Relaxed structures: PtNi3GeSi3

Hydrostatic pressure was applied to PtNi3GeSi3. The atoms and the lattice relaxed at each pressure.

PtNi3GeSi3 (Pm), at 3 GPa, relaxed in PBEsol (VASP):
{"group": "Pm", "cell": {"a": 5.222, "b": 3.428, "c": 5.698, "beta": 90.4}, "sites": [["Ge", "1b", 0.8068, 0.5, 0.4292], ["Ni", "1a", 0.5008, 0, 0.3112], ["Ni", "1b", 0.4833, 0.5, 0.6966], ["Ni", "1b", 0.9976, 0.5, 0.8077], ["Pt", "1a", 0.0125, 0, 0.1786], ["Si", "1a", 0.1905, 0, 0.597], ["Si", "1a", 0.6737, 0, 0.903], ["Si", "1b", 0.3349, 0.5, 0.0766]]}

PtNi3GeSi3 (Pm), at 6 GPa, relaxed in PBEsol (VASP):
{"group": "Pm", "cell": {"a": 5.199, "b": 3.412, "c": 5.663, "beta": 90.42}, "sites": [["Ge", "1b", 0.8075, 0.5, 0.4292], ["Ni", "1a", 0.5015, 0, 0.3122], ["Ni", "1b", 0.4824, 0.5, 0.6954], ["Ni", "1b", 0.9969, 0.5, 0.8084], ["Pt", "1a", 0.0131, 0, 0.1781], ["Si", "1a", 0.1895, 0, 0.5976], ["Si", "1a", 0.6729, 0, 0.9023], ["Si", "1b", 0.3363, 0.5, 0.0768]]}

PtNi3GeSi3 (Pm), at 9 GPa, relaxed in PBEsol (VASP):
{"group": "Pm", "cell": {"a": 5.177, "b": 3.398, "c": 5.63, "beta": 90.43}, "sites": [["Ge", "1b", 0.8081, 0.5, 0.4292], ["Ni", "1a", 0.5021, 0, 0.3131], ["Ni", "1b", 0.4817, 0.5, 0.6943], ["Ni", "1b", 0.9962, 0.5, 0.809], ["Pt", "1a", 0.0136, 0, 0.1776], ["Si", "1a", 0.1886, 0, 0.5981], ["Si", "1a", 0.6722, 0, 0.9015], ["Si", "1b", 0.3376, 0.5, 0.0772]]}
